CdPb4SSe4 (I-4m2)

This crystal was built from CdHg4SSe4 (I-4m2; itself made from CdHg4Se5 by substitution) by replacing Hg by Pb.

The geometry is from r2SCAN (our DFT code, 500 eV cutoff) under symmetry constraints. Values from the hybrid HSE06 (our DFT code) and PBEsol (our DFT code) follow a separate relaxation.

Computing times, on virtual CPUs of a shared Intel Xeon server
Method | k-points | One run
r2SCAN (our DFT code) | 8×8×8 | 3.1 min on 6 CPUs
PBEsol (our DFT code) | 8×8×8 | 3.8 min on 2 CPUs
TASK (VASP) | 8×8×8 | not given
r2SCAN+rVV10 (our DFT code) | 8×8×8 | 1.8 min on 6 CPUs
HISS (our DFT code) | 8×8×8 | 5.4 min on 16 CPUs
HSE06 (our DFT code) | 8×8×8 | 4.4 min on 16 CPUs
One run is the wall time to compute the 10-atom cell from scratch, at fixed geometry with those k-points, plus any analysis of its bands, orbitals and charges, which differs between methods.

A machine-learned potential finds that this structure, once disturbed, distorts and gains at least 107 meV per atom. Spin-orbit coupling is left out of the properties listed below, though the crystal holds Pb. The formation energy's elemental references include the S8 molecule.

The crystal is tetragonal (I-4m2). Its primitive cell in POSCAR format:
CdPb4SSe4
1.0
0 -4.6155 0
-4.6155 0 0
2.3078 -2.3078 -17.2117
S Se Cd Pb
1 4 1 4
Direct
0.25 0.25 0.5
0.6475 0.8525 0.705
0.0404 0.4596 0.9193
0.4596 0.0404 0.0807
0.8525 0.6475 0.295
0.5 0.5 0
0.9062 0.0938 0.1876
0.2989 0.7011 0.4023
0.7011 0.2989 0.5977
0.0938 0.9062 0.8124

Cd has 4 Se at 2.69 Å.

At 0 K, r2SCAN finds it unstable, with imaginary vibration at the zone centre (down to 39i cm⁻¹).

Property | r2SCAN | HSE06 | PBEsol
Band gap (eV) | 0.81 | 1.15 | 0.49
Formation energy (eV/atom) | −0.487 | −0.442 | −0.322
Volume per atom (Å³) | 36.67 | 36.89 | 35.70
Harmonic-mean electron mass (m_e) | 0.776 | 0.765 | n/a
Harmonic-mean hole mass (m_e) | 0.67 | n/a | n/a
Highest TO phonon at Γ (cm⁻¹) | 223 | n/a | 220

In r2SCAN the gap is indirect; the valence edge is mainly Se p and S p; the conduction edge is mainly Pb p. TASK in the program VASP disagrees on the band gap, giving 1.74 eV.